HfAu4Si (Cmmm)

HfAu4Si was built from HfAu4Ga (C2/m) by replacing Ga by Si.

The DFT code relaxed the cell in PBEsol, with the DFT code's soft PAW datasets, plane waves to 420 eV, Gaussian smearing of 0.1 eV. A copy was also relaxed with the hybrid HSE06.

Computing times, on virtual CPUs of a shared AMD EPYC server
Method | k-points | One run
PBEsol | 9×9×8 | 66 s on 1 CPU
r2SCAN | 9×9×8 | 94 s on 1 CPU
HSE06 | 7×7×7 | 80 s on 6 CPUs
HSE03 | 7×7×7 | 59 s on 6 CPUs
One run is the wall time to compute the 6-atom cell from scratch, at fixed geometry with those k-points, plus any analysis of its bands, orbitals and charges, which differs between methods.

A machine-learned potential finds that this structure, once disturbed, distorts and gains at least 11 meV per atom. The plasma energy is the unscreened one, from the bands' slopes on the Fermi surface, which was sampled on a fine grid of its own, and not on the k-mesh. It is not the plasmon's energy, which is shifted by transitions between bands. Among metals that have been measured, Drude fits to optical data mostly come within 10% of such values for simple and noble metals. They are up to about 40% lower for transition metals and their compounds, and lower still for strongly correlated ones. The mean over directions is a root mean square. Spin-orbit coupling can matter with Au and Hf: in tests on metals with 5d elements, it lowered the plasma energy by 5% typically and 17% at most. The product ρλ of resistivity and mean free path follows from the Fermi surface alone, which was sampled on a fine grid of its own, and not on the k-mesh. It assumes one mean free path λ for all electrons, and gives neither ρ nor λ by itself. The smaller it is, the less resistivity a thin film's or wire's surfaces add. As a guide to real films it is rough: among metals that have been measured, fits to resistivity against thickness match it for some, and are larger for most, at times tenfold. The mean over directions is a harmonic one. Spin-orbit coupling can matter with Au and Hf: in tests on W and Pt, it raised ρλ by 10 to 25%. HSE06 tends to make a metal's bands too wide and its moments too large, so a GGA is often nearer to measurement.

Method | Formation energy (eV/atom) | Volume per atom (Å³) | Drude plasma energy (mean over directions), in eV | Resistivity times mean free path, ρλ (mean over directions), in 10⁻¹⁶ Ω m²
PBEsol | −0.250 | 17.37 | 4.02 | 22.8
HSE06 | −0.172 | 17.78 | n/a | n/a

It has no band gap in PBEsol. It has none in HSE06 or HSE03 either.

At 0 K, PBEsol finds it unstable against strain.

data_HfAu4Si
_symmetry_space_group_name_H-M 'Cmmm'
_symmetry_Int_Tables_number 65
_cell_length_a 4.941
_cell_length_b 8.532
_cell_length_c 4.945
_cell_angle_alpha 90
_cell_angle_beta 90
_cell_angle_gamma 90
loop_
_atom_site_label
_atom_site_fract_x
_atom_site_fract_y
_atom_site_fract_z
Si1 0 0.5 0.5
Hf1 0 0 0
Au1 0 0.1651 0.5
Au2 0 0.3344 0